In2GaAl2N5 (Cm)

In2GaAl2N5 was modelled from Ga3Al2N5 (Cm; itself made from GaN by substitution) by replacing 66.7% of the Ga by In in an ordered pattern.

How was it computed?
We optimised the atoms and lattice with plane-wave PBEsol in VASP, keeping the symmetry. We then ran the hybrid HSE06@PBE (GPAW) on the result. For comparison we relaxed it with the machine-learned potential PET-OMat-S+D3(BJ).

Computing times, on virtual CPUs of a shared server
Method | k-points | One run
PBEsol (VASP) | 8×8×8 | not given
r2SCAN+rVV10 (VASP) | 8×8×8 | not given
HSE06@PBE (GPAW) | 5×5×5 | 21 min on 8 CPUs
PET-OMat-S+D3(BJ) | n/a | under 1 s on 1 CPU
One run is the wall time to compute the 10-atom cell from scratch, at fixed geometry with those k-points, plus any analysis of its bands, orbitals and charges, which differs between methods.

Where are the atoms?
The crystal is monoclinic (Cm). Its primitive cell in extended XYZ format, in Å:
10
Lattice="0 -3.2639 0 -5.4647 1.6319 0.0056 -1.4832 -1.6319 -6.9764" pbc="T T T"
N -0.614 -1.632 -1.072
N -2.837 0 -2.38
N -5.609 -1.632 -4.082
N -2.571 -1.632 -4.992
N -4.785 -3.264 -6.683
Al -2.45 -1.632 -1.408
Al -2.038 -3.264 -4.121
In -1.47 -1.632 -6.857
In -4.955 0 -2.866
Ga -4.426 -1.632 -5.63

What is known of its stability?
At 0 K, PET-OMat-S+D3(BJ) finds no imaginary vibration in a supercell of 80 atoms. Its PBEsol energy of mixing from Ga3Al2N5 and In3Al2N5 in the Cm structure is +10 meV/atom.

What does the calculation predict?
Property | PBEsol | HSE06@PBE | PET-OMat-S+D3(BJ)
Band gap (eV) | 1.12 | 2.24 | n/a
Formation energy (eV/atom) | −0.692 | n/a | −0.713
Volume per atom (Å³) | 12.45 | n/a | 12.53
Bulk modulus (GPa) | n/a | n/a | 160

In PBEsol the gap is nearly direct; the valence edge is mainly N p; the conduction edge is mainly N s and In s.